Relaxed structures: Hf3TiSe8

The amount of As in Hf3TiSe8 was varied, by putting it in place of one Se atom (site 3 of 4) in cells of 36, 24 and 12 atoms. In each cell the atoms and the lattice relaxed.

Hf3TiSe8 (P2/m), relaxed in rVV10:
{"group": "P2/m", "cell": {"a": 8.939, "b": 3.749, "c": 8.96, "beta": 92.88}, "sites": [["Hf", "1a", 0, 0, 0], ["Hf", "2n", 0.2519, 0.5, 0.7436], ["Se", "2m", 0.0361, 0, 0.7018], ["Se", "2m", 0.4654, 0, 0.7872], ["Se", "2n", 0.2148, 0.5, 0.043], ["Se", "2n", 0.2982, 0.5, 0.4515], ["Ti", "1g", 0.5, 0, 0.5]]}

As substituting for Se (site 3 of 4) in Hf3TiSe8 (P2/m), 4.17% As, relaxed in r2SCAN+D3(BJ):
36
Lattice="-0.2905 0 8.8464 8.8517 0 -0.1352 0 11.0922 0" pbc="T T T"
Hf 0.008 0.035 0.039
Hf 0.008 3.663 0.039
Se 6.208 3.705 0.242
Se 6.203 7.395 0.239
Se 6.208 11.084 0.242
As 0.335 1.849 1.915
Se 0.308 5.557 1.889
Se 0.308 9.233 1.889
Hf 6.579 1.849 2.112
Hf 6.517 5.549 2.13
Hf 6.517 9.241 2.13
Se 3.923 1.849 2.581
Se 3.92 5.545 2.587
Se 3.92 9.244 2.587
Se 6.82 3.705 4.008
Se 6.819 7.395 4.005
Se 6.82 11.084 4.008
Ti 4.288 0.013 4.33
Ti 4.288 3.684 4.33
Ti 4.268 7.395 4.375
Se 1.731 0.007 4.699
Se 1.731 3.691 4.699
Se 1.734 7.395 4.703
Se 4.642 1.849 6.111
Se 4.628 5.547 6.119
Se 4.628 9.243 6.119
Hf 2.043 1.849 6.579
Hf 2.028 5.535 6.579
Hf 2.028 9.255 6.579
Se 8.257 1.849 6.824
Se 8.244 5.535 6.837
Se 8.244 9.255 6.837
Se 2.365 0 8.461
Se 2.365 3.698 8.461
Se 2.339 7.395 8.463
Hf 8.556 7.395 8.701

As substituting for Se (site 3 of 4) in Hf3TiSe8 (P2/m), 4.17% As, relaxed in rVV10:
36
Lattice="-0.3276 0 8.9132 8.9237 0 -0.171 0 11.2253 0" pbc="T T T"
Hf 0.006 0.037 0.041
Hf 0.006 3.705 0.041
Se 6.239 3.751 0.198
Se 6.234 7.484 0.197
Se 6.239 11.216 0.198
Se 0.319 5.622 1.917
Se 0.319 9.345 1.917
As 0.352 1.871 1.952
Hf 6.625 1.871 2.098
Hf 6.556 5.616 2.122
Hf 6.556 9.351 2.122
Se 3.927 1.871 2.565
Se 3.925 5.611 2.575
Se 3.925 9.356 2.575
Se 6.877 3.749 4.028
Se 6.878 7.484 4.024
Se 6.877 11.219 4.028
Ti 4.308 0.017 4.34
Ti 4.308 3.725 4.34
Ti 4.285 7.484 4.405
Se 1.71 0.007 4.711
Se 1.71 3.734 4.711
Se 1.713 7.484 4.712
Se 4.674 1.871 6.154
Se 4.658 5.614 6.165
Se 4.658 9.353 6.165
Hf 2.038 1.871 6.619
Hf 2.02 5.6 6.619
Hf 2.02 9.367 6.619
Se 8.281 1.871 6.822
Se 8.265 5.6 6.836
Se 8.265 9.367 6.836
Se 2.366 -0.001 8.535
Se 2.366 3.743 8.535
Se 2.339 7.484 8.536
Hf 8.589 7.484 8.73

As substituting for Se (site 3 of 4) in Hf3TiSe8 (P2/m), 6.25% As, relaxed in r2SCAN+D3(BJ):
24
Lattice="0 -7.3876 0 8.8216 0 -0.1533 -0.3074 3.6938 8.8421" pbc="T T T"
Hf 0.003 -7.361 0.028
Hf 0.003 -3.72 0.028
Se 6.176 -3.688 0.227
Se 6.176 -0.006 0.227
As 0.335 -5.541 1.911
Se 0.311 -1.847 1.899
Hf 6.542 -5.541 2.1
Hf 6.492 -1.847 2.116
Se 3.892 -5.541 2.573
Se 3.895 -1.847 2.574
Se 6.794 -3.69 3.994
Se 6.794 -0.004 3.994
Ti 4.259 -3.709 4.331
Ti 4.259 0.015 4.331
Se 1.706 -3.702 4.689
Se 1.706 0.008 4.689
Se 4.609 -1.847 6.101
Se 4.61 1.847 6.105
Hf 2.023 -1.847 6.556
Hf 1.999 1.847 6.581
Se 8.2 -1.847 6.8
Se 8.195 1.847 6.823
Se 2.339 -3.69 8.45
Se 2.339 -0.004 8.45

As substituting for Se (site 3 of 4) in Hf3TiSe8 (P2/m), 6.25% As, relaxed in rVV10:
24
Lattice="0 -7.4755 0 8.8973 0 -0.1836 -0.3392 3.7377 8.9154" pbc="T T T"
Hf 0 -7.447 0.028
Hf 0 -3.766 0.028
Se 6.21 -3.731 0.189
Se 6.21 -0.007 0.189
As 0.353 -5.607 1.947
Se 0.323 -1.869 1.926
Hf 6.591 -5.607 2.093
Hf 6.536 -1.869 2.113
Se 3.902 -5.607 2.566
Se 3.904 -1.869 2.567
Se 6.857 -3.734 4.019
Se 6.857 -0.004 4.019
Ti 4.282 -3.756 4.353
Ti 4.282 0.018 4.353
Se 1.691 -3.747 4.706
Se 1.691 0.009 4.706
Se 4.645 -1.869 6.153
Se 4.645 1.869 6.156
Hf 2.023 -1.869 6.602
Hf 1.994 1.869 6.63
Se 8.232 -1.869 6.81
Se 8.224 1.869 6.835
Se 2.344 -3.734 8.53
Se 2.344 -0.003 8.53

As substituting for Se (site 3 of 4) in Hf3TiSe8 (P2/m), 12.5% As, relaxed in r2SCAN+D3(BJ):
12
Lattice="0 3.6714 0 -0.3361 0 8.8451 8.7883 0 -0.183" pbc="T T T"
Hf -0.002 0 0.022
Se 6.138 0 0.202
As 0.342 1.836 1.929
Hf 6.482 1.836 2.083
Se 3.85 1.836 2.561
Se 6.763 0 3.978
Ti 4.228 0 4.316
Se 1.669 0 4.672
Se 4.581 1.836 6.094
Hf 1.99 1.836 6.561
Se 8.136 1.836 6.781
Se 2.309 0 8.443

As substituting for Se (site 3 of 4) in Hf3TiSe8 (P2/m), 12.5% As, relaxed in rVV10:
12
Lattice="0 3.7174 0 -0.3553 0 8.9244 8.8685 0 -0.2006" pbc="T T T"
Hf 8.859 0 -0.179
Se 6.172 0 0.176
As 0.361 1.859 1.962
Hf 6.54 1.859 2.086
Se 3.868 1.859 2.565
Se 6.835 0 4.013
Ti 4.265 0 4.346
Se 1.663 0 4.698
Se 4.627 1.859 6.156
Hf 1.998 1.859 6.616
Se 8.18 1.859 6.809
Se 2.323 0 8.531
